Relaxed structures: Cu2CdSiSe2Te2

In Cu2CdSiSe2Te2, one Si atom in 5 was replaced by Sb or Bi. All runs used one cell of 40 atoms, in which the atoms and the lattice relaxed.

Cu2CdSiSe2Te2 (C2), relaxed in r2SCAN:
{"group": "C2", "cell": {"a": 8.383, "b": 11.346, "c": 5.951, "beta": 134.74}, "sites": [["Cd", "2a", 0, 0.7721, 0], ["Cu", "2b", 0, 0.0003, 0.5], ["Cu", "2b", 0, 0.5004, 0.5], ["Se", "4c", 0.2212, 0.3948, 0], ["Si", "2a", 0, 0.2706, 0], ["Te", "4c", 0.2302, 0.1288, 0.4604]]}

Cu2CdSiSe2Te2 (C2), relaxed in PBEsol:
{"group": "C2", "cell": {"a": 8.308, "b": 11.279, "c": 5.894, "beta": 134.75}, "sites": [["Cd", "2a", 0, 0.7721, 0], ["Cu", "2b", 0, 0.4999, 0.5], ["Cu", "2b", 0, 0.9998, 0.5], ["Se", "4c", 0.2234, 0.3965, 0.9999], ["Si", "2a", 0, 0.2706, 0], ["Te", "4c", 0.2315, 0.1276, 0.4631]]}

Sb substituting for Si in Cu2CdSiSe2Te2 (C2), 1 in 5, spin-polarized, relaxed in r2SCAN:
{"group": "C2", "cell": {"a": 18.917, "b": 11.488, "c": 13.366, "beta": 134.94}, "sites": [["Cd", "2b", 0, 0.8289, 0.5], ["Cd", "4c", 0.0954, 0.3294, 0.2968], ["Cd", "4c", 0.1931, 0.8245, 0.0945], ["Cu", "2a", 0, 0.1008, 0], ["Cu", "2a", 0, 0.5994, 0], ["Cu", "4c", 0.1013, 0.6062, 0.803], ["Cu", "4c", 0.1044, 0.0892, 0.8077], ["Cu", "4c", 0.2041, 0.0907, 0.6049], ["Cu", "4c", 0.2057, 0.608, 0.6044], ["Sb", "2b", 0, 0.3253, 0.5], ["Se", "4c", 0.0275, 0.7081, 0.8728], ["Se", "4c", 0.0677, 0.2037, 0.9222], ["Se", "4c", 0.1542, 0.1868, 0.7064], ["Se", "4c", 0.1685, 0.7092, 0.7249], ["Se", "4c", 0.2378, 0.71, 0.4789], ["Si", "4c", 0.1038, 0.8317, 0.303], ["Si", "4c", 0.1984, 0.3287, 0.0962], ["Te", "4c", 0.051, 0.4911, 0.4042], ["Te", "4c", 0.0544, 0.9713, 0.3921], ["Te", "4c", 0.146, 0.9743, 0.2069], ["Te", "4c", 0.1499, 0.4667, 0.187], ["Te", "4c", 0.2417, 0.4668, 0.9983]]}

Sb substituting for Si in Cu2CdSiSe2Te2 (C2), 1 in 5, spin-polarized, relaxed in PBEsol:
{"group": "C2", "cell": {"a": 18.746, "b": 11.399, "c": 13.238, "beta": 134.88}, "sites": [["Cd", "2b", 0, 0.8282, 0.5], ["Cd", "4c", 0.0954, 0.3292, 0.297], ["Cd", "4c", 0.1937, 0.8242, 0.0952], ["Cu", "2a", 0, 0.1012, 0], ["Cu", "2a", 0, 0.6, 0], ["Cu", "4c", 0.1017, 0.6067, 0.8032], ["Cu", "4c", 0.1037, 0.0897, 0.8077], ["Cu", "4c", 0.2038, 0.0912, 0.6037], ["Cu", "4c", 0.206, 0.6079, 0.6051], ["Sb", "2b", 0, 0.3255, 0.5], ["Se", "4c", 0.0291, 0.7061, 0.8746], ["Se", "4c", 0.0663, 0.2022, 0.9207], ["Se", "4c", 0.154, 0.1852, 0.7064], ["Se", "4c", 0.1672, 0.7076, 0.7229], ["Se", "4c", 0.2392, 0.7079, 0.4811], ["Si", "4c", 0.1038, 0.8314, 0.3031], ["Si", "4c", 0.1985, 0.3291, 0.0964], ["Te", "4c", 0.0512, 0.4924, 0.4037], ["Te", "4c", 0.0539, 0.9725, 0.3926], ["Te", "4c", 0.1461, 0.9753, 0.206], ["Te", "4c", 0.1498, 0.4687, 0.1878], ["Te", "4c", 0.2422, 0.4686, 0.9979]]}

Bi substituting for Si in Cu2CdSiSe2Te2 (C2), 1 in 5, spin-polarized, relaxed in r2SCAN:
{"group": "C2", "cell": {"a": 18.892, "b": 11.559, "c": 13.364, "beta": 134.91}, "sites": [["Bi", "2a", 0, 0.5229, 0], ["Cd", "2a", 0, 0.0293, 0], ["Cd", "4c", 0.097, 0.5241, 0.7905], ["Cd", "4c", 0.2023, 0.0313, 0.6084], ["Cu", "2b", 0, 0.2995, 0.5], ["Cu", "2b", 0, 0.801, 0.5], ["Cu", "4c", 0.0996, 0.2888, 0.3049], ["Cu", "4c", 0.1023, 0.811, 0.3089], ["Cu", "4c", 0.2026, 0.8086, 0.1016], ["Cu", "4c", 0.2047, 0.2865, 0.099], ["Se", "4c", 0.0542, 0.3804, 0.8948], ["Se", "4c", 0.0567, 0.9097, 0.8879], ["Se", "4c", 0.146, 0.9029, 0.7135], ["Se", "4c", 0.1535, 0.4099, 0.6808], ["Se", "4c", 0.2398, 0.4117, 0.5006], ["Si", "4c", 0.1031, 0.0285, 0.8012], ["Si", "4c", 0.1985, 0.5326, 0.5941], ["Te", "4c", 0.0366, 0.1647, 0.3878], ["Te", "4c", 0.0608, 0.6753, 0.4143], ["Te", "4c", 0.1495, 0.6952, 0.2019], ["Te", "4c", 0.1625, 0.1708, 0.2169], ["Te", "4c", 0.2454, 0.165, 0.9852]]}

Bi substituting for Si in Cu2CdSiSe2Te2 (C2), 1 in 5, spin-polarized, relaxed in PBEsol:
{"group": "C2", "cell": {"a": 18.736, "b": 11.462, "c": 13.244, "beta": 134.94}, "sites": [["Bi", "2b", 0, 0.6792, 0.5], ["Cd", "2b", 0, 0.1712, 0.5], ["Cd", "4c", 0.0936, 0.6691, 0.8904], ["Cd", "4c", 0.193, 0.176, 0.2901], ["Cu", "2a", 0, 0.3998, 0], ["Cu", "2a", 0, 0.8981, 0], ["Cu", "4c", 0.1011, 0.3908, 0.3989], ["Cu", "4c", 0.1053, 0.913, 0.3998], ["Cu", "4c", 0.2054, 0.9108, 0.806], ["Cu", "4c", 0.2068, 0.3889, 0.8082], ["Se", "4c", 0.0283, 0.2919, 0.1818], ["Se", "4c", 0.0663, 0.7987, 0.2126], ["Se", "4c", 0.1614, 0.8213, 0.6067], ["Se", "4c", 0.1673, 0.2917, 0.6112], ["Se", "4c", 0.2407, 0.2905, 0.9998], ["Si", "4c", 0.1047, 0.1674, 0.9059], ["Si", "4c", 0.1981, 0.6708, 0.3012], ["Te", "4c", 0.0525, 0.5039, 0.7017], ["Te", "4c", 0.0539, 0.0274, 0.7153], ["Te", "4c", 0.1466, 0.0232, 0.0868], ["Te", "4c", 0.1482, 0.5337, 0.1101], ["Te", "4c", 0.24, 0.5332, 0.4867]]}
